YScGa2N4 (Cm)

The starting structure is that of ScN (Fm-3m), with 1/2 of the Sc replaced by Ga and 1/4 of the Sc replaced by Y in one ordered arrangement.

Our DFT code relaxed the cell in PBE, with our DFT code's soft PAW datasets, plane waves to 420 eV, Gaussian smearing of 0.02 eV. That geometry also served for the hybrid HSE06 (our DFT code). A copy was also relaxed with the machine-learned potential PET-OMAD-S.

Computing times, on virtual CPUs of a shared Intel Xeon (Granite Rapids) server
Method | k-points | One run
PBE (our DFT code) | 8×8×4 | 65 s on 1 CPU
r2SCAN (VASP) | 8×8×4 | not given
HSE06 (our DFT code) | 5×5×2 | 3.4 min on 1 CPU
PET-OMAD-S | n/a | under 1 s on 1 CPU
One run is the wall time to compute the 8-atom cell from scratch, at fixed geometry with those k-points, plus any analysis of its bands, orbitals and charges, which differs between methods.

A machine-learned potential finds that this structure, once disturbed, distorts and gains at least 109 meV per atom.

Monoclinic, Cm (No. 8), with a = 10.520 Å, b = 3.144 Å, c = 5.751 Å, β = 95.3°
N 2a (0.8803, 0, 0.629), 2a (0.0998, 0, 0.358), 2a (0.3691, 0, 0.085), 2a (0.6283, 0, 0.844)
Sc 2a (0.9972, 0, 0.986)
Ga 2a (0.2572, 0, 0.788), 2a (0.5147, 0, 0.528)
Y 2a (0.7533, 0, 0.281)

Y has 5 N at 2.30 to 2.34 Å; Sc has 6 N at 2.18 to 2.30 Å; Ga has 5 N at 1.98 to 2.28 Å.

At 0 K, PBE finds it unstable, with imaginary vibration at the zone centre (down to 218i cm⁻¹).

Band gap (eV): PBE gives 1.28, HSE06 gives 2.31
Formation energy (eV/atom): PBE gives −0.801, PET-OMAD-S gives −0.995
Volume per atom (Å³): PBE gives 11.84, PET-OMAD-S gives 11.38
Harmonic-mean electron mass (m_e): PBE gives 0.182
Long-wavelength refractive index: PBE gives 3.12
Highest TO phonon at Γ (cm⁻¹): PBE gives 611, PET-OMAD-S gives 636

In PBE the gap is nearly direct; the valence edge is mainly N p.